Computed properties of Ga8P5N3 (I-4m2)

Ga8P5N3 was derived from InN (F-43m) by replacing In by Ga, then replacing 62.5% of the N by P in an ordered pattern.

Method
PBE: plane-wave DFT (VASP), gave the structure
PET-MAD-S 1.6+D3(BJ): machine-learned potential, relaxed for itself

Computing times, on virtual CPUs of a shared server
Method | k-points | One run
PBE (VASP) | 5×5×5 | 3.7 min on 2 CPUs
revTPSS (VASP) | 5×5×5 | 3.8 min on 8 CPUs
PET-MAD-S 1.6+D3(BJ) | n/a | under 1 s on 1 CPU
One run is the wall time to compute the 16-atom cell from scratch, at fixed geometry with those k-points, plus any analysis of its bands, orbitals and charges, which differs between methods.

The formation energy's elemental references include orthorhombic P.

Structure
{"space_group": "I-4m2 (No. 119)", "abc_angstrom": [7.309, 7.309, 10.292], "angles": [90, 90, 90], "sites": [["P", "2b", 0, 0, 0.5], ["P", "8h", 0.2495, 0.2505, 0.25], ["N", "4f", 0.5, 0, 0], ["N", "2a", 0, 0, 0], ["Ga", "8i", 0.2472, 0, 0.1058], ["Ga", "8i", 0, 0.2744, 0.3868]]}

Stability
At 0 K, PET-MAD-S 1.6+D3(BJ) finds no imaginary vibration at the zone centre. Its PBE energy of mixing from GaN and GaP in the F-43m structure is +209 meV/atom.

Properties
Method | Formation energy (eV/atom) | Volume per atom (Å³) | Bulk modulus (GPa)
PBE | −0.229 | 17.18 | n/a
PET-MAD-S 1.6+D3(BJ) | −0.367 | 16.42 | 111

It has no band gap in PBE.